Relaxed structures: RuCo2Ni3Al6

In RuCo2Ni3Al6, one Ni atom in 6 (next to 8 Al, 5 Ni and 1 Ru) was replaced by Mn, Cu or Ga. All runs used one cell of 24 atoms, in which the atoms and the lattice relaxed.

Mn substituting for Ni (next to 8 Al, 5 Ni and 1 Ru) in RuCo2Ni3Al6 (Pmm2), 1 in 6, spin-polarized, relaxed in r2SCAN:
{"group": "Fmm2", "cell": {"a": 5.935, "b": 11.557, "c": 16.972}, "sites": [["Al", "16e", 0.2414, 0.1306, 0.4152], ["Al", "16e", 0.2416, 0.1289, 0.5852], ["Al", "16e", 0.249, 0.1287, 0.7498], ["Co", "8c", 0, 0.2482, 0.1657], ["Co", "8c", 0, 0.2491, 0.8337], ["Mn", "4a", 0, 0, 0.0008], ["Ni", "4a", 0, 0, 0.162], ["Ni", "4a", 0, 0, 0.5029], ["Ni", "4a", 0, 0, 0.6653], ["Ni", "8c", 0, 0.2446, 0.0007], ["Ru", "4a", 0, 0, 0.3318], ["Ru", "4a", 0, 0, 0.8362]]}

Mn substituting for Ni (next to 8 Al, 5 Ni and 1 Ru) in RuCo2Ni3Al6 (Pmm2), 1 in 6, spin-polarized, relaxed in PBEsol:
{"group": "Fmm2", "cell": {"a": 5.803, "b": 11.518, "c": 17.046}, "sites": [["Al", "16e", 0.2476, 0.1257, 0.9169], ["Al", "16e", 0.2479, 0.1252, 0.0838], ["Al", "16e", 0.2493, 0.1298, 0.2494], ["Co", "8c", 0, 0.2476, 0.6647], ["Co", "8c", 0, 0.249, 0.3345], ["Mn", "4a", 0, 0, 0.0035], ["Ni", "4a", 0, 0, 0.1664], ["Ni", "4a", 0, 0, 0.5021], ["Ni", "4a", 0, 0, 0.6652], ["Ni", "8c", 0, 0.2497, 0.0007], ["Ru", "4a", 0, 0, 0.3318], ["Ru", "4a", 0, 0, 0.8306]]}

Cu substituting for Ni (next to 8 Al, 5 Ni and 1 Ru) in RuCo2Ni3Al6 (Pmm2), 1 in 6, spin-polarized, relaxed in r2SCAN:
{"group": "Fmm2", "cell": {"a": 5.88, "b": 11.551, "c": 17.008}, "sites": [["Al", "16e", 0.2473, 0.129, 0.5843], ["Al", "16e", 0.2476, 0.1279, 0.4153], ["Al", "16e", 0.2499, 0.1291, 0.2503], ["Co", "8c", 0, 0.2491, 0.8345], ["Co", "8c", 0, 0.2495, 0.166], ["Cu", "4a", 0, 0, 0.9988], ["Ni", "4a", 0, 0, 0.3358], ["Ni", "4a", 0, 0, 0.4969], ["Ni", "4a", 0, 0, 0.8357], ["Ni", "8c", 0, 0.2492, 0.4995], ["Ru", "4a", 0, 0, 0.1665], ["Ru", "4a", 0, 0, 0.6668]]}

Cu substituting for Ni (next to 8 Al, 5 Ni and 1 Ru) in RuCo2Ni3Al6 (Pmm2), 1 in 6, spin-polarized, relaxed in PBEsol:
{"group": "Fmm2", "cell": {"a": 5.856, "b": 11.57, "c": 16.924}, "sites": [["Al", "16e", 0.247, 0.129, 0.416], ["Al", "16e", 0.2474, 0.1277, 0.5847], ["Al", "16e", 0.2497, 0.1288, 0.7494], ["Co", "8c", 0, 0.249, 0.1655], ["Co", "8c", 0, 0.2495, 0.8335], ["Cu", "4a", 0, 0, 0.0015], ["Ni", "4a", 0, 0, 0.1642], ["Ni", "4a", 0, 0, 0.503], ["Ni", "4a", 0, 0, 0.6643], ["Ni", "8c", 0, 0.2492, 0.501], ["Ru", "4a", 0, 0, 0.3329], ["Ru", "4a", 0, 0, 0.8337]]}

Ga substituting for Ni (next to 8 Al, 5 Ni and 1 Ru) in RuCo2Ni3Al6 (Pmm2), 1 in 6, spin-polarized, relaxed in r2SCAN:
{"group": "Fmm2", "cell": {"a": 5.916, "b": 11.593, "c": 17.085}, "sites": [["Al", "16e", 0.2393, 0.1325, 0.4139], ["Al", "16e", 0.2413, 0.1297, 0.5864], ["Al", "16e", 0.2489, 0.1278, 0.7497], ["Co", "8c", 0, 0.2471, 0.1667], ["Co", "8c", 0, 0.2483, 0.8325], ["Ga", "4a", 0, 0, 0.9984], ["Ni", "4a", 0, 0, 0.1643], ["Ni", "4a", 0, 0, 0.5026], ["Ni", "4a", 0, 0, 0.6651], ["Ni", "8c", 0, 0.2478, 0.0008], ["Ru", "4a", 0, 0, 0.3333], ["Ru", "4a", 0, 0, 0.8366]]}

Ga substituting for Ni (next to 8 Al, 5 Ni and 1 Ru) in RuCo2Ni3Al6 (Pmm2), 1 in 6, spin-polarized, relaxed in PBEsol:
{"group": "Fmm2", "cell": {"a": 5.853, "b": 11.604, "c": 17.139}, "sites": [["Al", "16e", 0.2397, 0.1326, 0.5861], ["Al", "16e", 0.2421, 0.1295, 0.4135], ["Al", "16e", 0.2492, 0.1274, 0.2505], ["Co", "8c", 0, 0.2474, 0.8329], ["Co", "8c", 0, 0.2483, 0.1685], ["Ga", "4a", 0, 0, 0.002], ["Ni", "4a", 0, 0, 0.3349], ["Ni", "4a", 0, 0, 0.4975], ["Ni", "4a", 0, 0, 0.8341], ["Ni", "8c", 0, 0.2479, 0.9988], ["Ru", "4a", 0, 0, 0.164], ["Ru", "4a", 0, 0, 0.6666]]}
